Relaxed structures: CsRbTe

One point defect at a time was put into CsRbTe: Rb vacancy; Te vacancy; Rb-on-Cs antisite. The perfect cell has 24 atoms. Its lattice was held, and the atoms relaxed.

CsRbTe (P4/nmm), relaxed in vdW-DF3-opt2 (Quantum ESPRESSO):
{"group": "P4/nmm", "origin": 2, "cell": {"a": 6.092, "c": 8.637}, "sites": [["Cs", "2a", 0.25, 0.75, 0], ["Rb", "2b", 0.25, 0.75, 0.5], ["Te", "2c", 0.25, 0.25, 0.2632]]}

A neutral Rb vacancy in CsRbTe (P4/nmm), 24-atom cell, spin-polarized, relaxed in r2SCAN (our DFT code):
{"group": "I-4m2", "cell": {"a": 12.372, "c": 17.534}, "sites": [["Cs", "2c", 0, 0.5, 0.25], ["Cs", "2d", 0, 0.5, 0.75], ["Cs", "4e", 0, 0, 0.2368], ["Cs", "8h", 0.2499, 0.2501, 0.25], ["Rb", "2b", 0, 0, 0.5], ["Rb", "4f", 0, 0.5, 0.5032], ["Rb", "8g", 0.2431, 0.2431, 0], ["Te", "8i", 0, 0.2488, 0.6196], ["Te", "8i", 0, 0.261, 0.1207]]}

A neutral Rb vacancy in CsRbTe (P4/nmm), 24-atom cell, spin-polarized, relaxed in PBEsol (our DFT code):
{"group": "I-4m2", "cell": {"a": 12.166, "c": 17.24}, "sites": [["Cs", "2c", 0, 0.5, 0.25], ["Cs", "2d", 0, 0.5, 0.75], ["Cs", "4e", 0, 0, 0.237], ["Cs", "8h", 0.2494, 0.2506, 0.25], ["Rb", "2b", 0, 0, 0.5], ["Rb", "4f", 0, 0.5, 0.5018], ["Rb", "8g", 0.2415, 0.2415, 0], ["Te", "8i", 0, 0.2492, 0.6203], ["Te", "8i", 0, 0.2603, 0.1221]]}

A neutral Te vacancy in CsRbTe (P4/nmm), 24-atom cell, relaxed in r2SCAN (our DFT code):
{"group": "I4mm", "cell": {"a": 12.372, "c": 17.534}, "sites": [["Cs", "8d", 0, 0.2484, 0.5006], ["Cs", "8d", 0, 0.2557, 0.9973], ["Rb", "8d", 0, 0.249, 0.7493], ["Rb", "8d", 0, 0.2549, 0.2527], ["Te", "2a", 0, 0, 0.6322], ["Te", "4b", 0, 0.5, 0.1319], ["Te", "8c", 0.2495, 0.2495, 0.8684]]}

A neutral Te vacancy in CsRbTe (P4/nmm), 24-atom cell, relaxed in PBEsol (our DFT code):
{"group": "I4mm", "cell": {"a": 12.166, "c": 17.24}, "sites": [["Cs", "8d", 0, 0.2484, 0.5005], ["Cs", "8d", 0, 0.2558, 0.9973], ["Rb", "8d", 0, 0.249, 0.7493], ["Rb", "8d", 0, 0.2548, 0.2527], ["Te", "2a", 0, 0, 0.6313], ["Te", "4b", 0, 0.5, 0.1308], ["Te", "8c", 0.2494, 0.2494, 0.8693]]}

A neutral Rb-on-Cs antisite in CsRbTe (P4/nmm), 24-atom cell, relaxed in r2SCAN (our DFT code):
{"group": "I-4m2", "cell": {"a": 12.372, "c": 17.534}, "sites": [["Cs", "2b", 0, 0, 0.5], ["Cs", "4f", 0, 0.5, 0.0007], ["Cs", "8g", 0.2497, 0.2497, 0.5], ["Rb", "2a", 0, 0, 0], ["Rb", "2c", 0, 0.5, 0.25], ["Rb", "2d", 0, 0.5, 0.75], ["Rb", "4e", 0, 0, 0.2494], ["Rb", "8h", 0.2497, 0.2503, 0.25], ["Te", "8i", 0, 0.2469, 0.87], ["Te", "8i", 0, 0.2498, 0.3678]]}

A neutral Rb-on-Cs antisite in CsRbTe (P4/nmm), 24-atom cell, relaxed in PBEsol (our DFT code):
{"group": "I-4m2", "cell": {"a": 12.166, "c": 17.24}, "sites": [["Cs", "2b", 0, 0, 0.5], ["Cs", "4f", 0, 0.5, 0.0007], ["Cs", "8g", 0.2497, 0.2497, 0.5], ["Rb", "2a", 0, 0, 0], ["Rb", "2c", 0, 0.5, 0.25], ["Rb", "2d", 0, 0.5, 0.75], ["Rb", "4e", 0, 0, 0.2495], ["Rb", "8h", 0.2497, 0.2503, 0.25], ["Te", "8i", 0, 0.2472, 0.8707], ["Te", "8i", 0, 0.2499, 0.3687]]}

A neutral Rb-on-Cs antisite in CsRbTe (P4/nmm), 24-atom cell, relaxed in vdW-DF3-opt2 (Quantum ESPRESSO):
{"group": "I-4m2", "cell": {"a": 12.184, "c": 17.275}, "sites": [["Cs", "2b", 0, 0, 0.5], ["Cs", "4f", 0, 0.5, 0.0007], ["Cs", "8g", 0.2496, 0.2496, 0.5], ["Rb", "2a", 0, 0, 0], ["Rb", "2c", 0, 0.5, 0.25], ["Rb", "2d", 0, 0.5, 0.75], ["Rb", "4e", 0, 0, 0.2495], ["Rb", "8h", 0.2499, 0.2501, 0.25], ["Te", "8i", 0, 0.247, 0.8704], ["Te", "8i", 0, 0.2498, 0.3681]]}
